Relaxed structures: BiSbSeTe2

In a sheet of BiSbSeTe2, every Sb atom was replaced by P or In. Each began in the structure of BiSbSeTe2, and the atoms and the in-plane lattice relaxed within its symmetry.

A sheet of BiPSeTe2, unstable to distortion according to a learned potential, relaxed in PBE (GPAW):
5
Lattice="-2.0374 -3.5289 0 4.0748 0 0 0 0 19.8186" pbc="T T F"
Te 2.037 -1.176 6.328
Bi 0 0 8.227
Se 0 -2.353 10.208
P 2.037 -1.176 11.753
Te 0 0 13.2

A sheet of BiInSeTe2, unstable to distortion according to a learned potential, relaxed in PBE (GPAW):
5
Lattice="-2.1368 -3.701 0 4.2736 0 0 0 0 20.2425" pbc="T T F"
Te 2.137 -1.234 6.577
Bi 0 0 8.367
Se 0 -2.467 10.266
In 2.137 -1.234 12.047
Te 0 0 13.531
